Computed properties of C14H10Sb4 (P-1)

C14H10Sb4 was derived from C14H10N4 (P-1) by replacing N by Sb.

Method
r2SCAN+D3(BJ): meta-GGA DFT (our DFT code), gave the structure
rVV10: plane-wave DFT (our DFT code), relaxed for itself

Computing times, on virtual CPUs of a shared AMD EPYC server
Method | k-points | One run
r2SCAN+D3(BJ) (our DFT code) | 3×3×3 | 59 s on 1 CPU
r2SCAN+D3(BJ) (VASP) | 3×3×3 | not given
rVV10 (our DFT code) | 3×3×3 | 40 s on 1 CPU
r2SCAN+D4 (VASP) | 3×3×3 | not given
TASK (VASP) | 3×3×3 | not given
HSE06+D3(BJ) (VASP) | 2×2×2 | not given
One run is the wall time to compute the 28-atom cell from scratch, at fixed geometry with those k-points, plus any analysis of its bands, orbitals and charges, which differs between methods.

An atom moved by 2.2 Å as the cell relaxed, so its bonds may not be those that it was built with. The cell's proportions changed by 82% as it relaxed. The formation energy's elemental references include diamond-cubic C. A review of the runs doubts the volume per atom, bulk modulus and shear modulus from r2SCAN+D3(BJ) (our DFT code) and rVV10 (our DFT code), as the k-mesh, or the interpolation on it, may be too coarse.

Structure
The crystal is triclinic, P-1 (No. 2), with a = 6.137 Å, b = 7.725 Å, c = 8.030 Å, α = 90.0°, β = 82.9°, γ = 70.8°. Its sites are H 2i (0.228, 0.549, 0.579), 2i (0.306, 0.830, 0.001), 2i (0.298, 0.118, 0.914), 2i (0.148, 0.383, 0.264), 2i (0.339, 0.562, 0.089); C 2i (0.735, 0.330, 0.382), 2i (0.778, 0.287, 0.215), 2i (0.730, 0.139, 0.128), 2i (0.262, 0.029, 0.824), 2i (0.887, 0.398, 0.104), 2i (0.080, 0.437, 0.149), 2i (0.190, 0.537, 0.048); Sb 2i (0.180, 0.158, 0.593), 2i (0.669, 0.181, 0.597).

Stability
At 0 K, rVV10 finds no imaginary vibration at the zone centre. In r2SCAN+D3(BJ) it is unstable against its elements.

Properties
Property | r2SCAN+D3(BJ) | rVV10
Formation energy (eV/atom) | 0.157 | 0.119
Volume per atom (Å³) | 12.73 | 12.98
Bulk modulus (GPa) | n/a | 19
Shear modulus (GPa) | n/a | 10

It has no band gap in r2SCAN+D3(BJ). The machine-learned potential SevenNet-l3i5+D3(BJ) has no result, as it relaxes the crystal to another structure.